Trigonal ZrSn2Te6 from first principles

ZrSn2Te6 was modelled from TiSn2Se6 (R-3; itself made from SnSe2 by substitution) by replacing Ti by Zr, then replacing Se by Te.

Structure relaxed by r2SCAN+D3(BJ) in our DFT code. Relaxed separately: the hybrid HSE06+D3(BJ) (our DFT code), rVV10 (our DFT code) and SCAN+rVV10 (VASP).

Computing times, on virtual CPUs of a shared AMD EPYC server
Method | k-points | One run
r2SCAN+D3(BJ) (our DFT code) | 6×6×6 | 86 s on 1 CPU
r2SCAN+D3(BJ) (VASP) | 6×6×6 | not given
rVV10 (our DFT code) | 6×6×6 | 54 s on 1 CPU
r2SCAN (VASP) | 6×6×6 | not given
SCAN+rVV10 (VASP) | 6×6×6 | not given
sX-LDA (VASP) | 3×3×3 | not given
HSE06+D3(BJ) (our DFT code) | 6×6×6 | 43 s on 12 CPUs
One run is the wall time to compute the 9-atom cell from scratch, at fixed geometry with those k-points, plus any analysis of its bands, orbitals and charges, which differs between methods.

HSE06+D3(BJ) (our DFT code): In tests on layered crystals, this functional made a layer's own lattice about 1% too small, and put the layers about 3% too close. HSE06+D3(BJ) tends to make a metal's bands too wide and its moments too large, so a GGA is often nearer to measurement. SCAN+rVV10 is the meta-GGA SCAN with nonlocal correlation for dispersion forces. The density of states is a broadened average over interpolated bands, and can be 20% or more from the value at the Fermi level itself.

The crystal is trigonal (R-3). Its primitive cell in POSCAR format:
ZrSn2Te6
1.0
3.6205 2.0903 6.358
-3.6205 2.0903 6.358
0 -4.1806 6.358
Zr Te Sn
1 6 2
Direct
0 0 0
0.7652 0.085 0.4174
0.2348 0.915 0.5826
0.4174 0.7652 0.085
0.915 0.5826 0.2348
0.085 0.4174 0.7652
0.5826 0.2348 0.915
0.6647 0.6647 0.6647
0.3353 0.3353 0.3353

At 0 K, r2SCAN+D3(BJ) finds no imaginary vibration at the zone centre.

Property | r2SCAN+D3(BJ) | HSE06+D3(BJ) | rVV10 | SCAN+rVV10
Formation energy (eV/atom) | −0.386 | −0.372 | −0.299 | −0.300
Volume per atom (Å³) | 32.08 | 29.60 | 33.13 | 31.64
Bulk modulus (GPa) | n/a | 42 | 37 | n/a
Density of states at E_F (states/eV per atom) | 0.63 | 0.48 | 0.82 | 0.72
Shear modulus (GPa) | n/a | 7 | n/a | n/a
Highest phonon at Γ (cm⁻¹) | 193 | 211 | 180 | n/a

It has no band gap in r2SCAN+D3(BJ), and the states at the Fermi level are mainly Te p. It has none in HSE06+D3(BJ) either.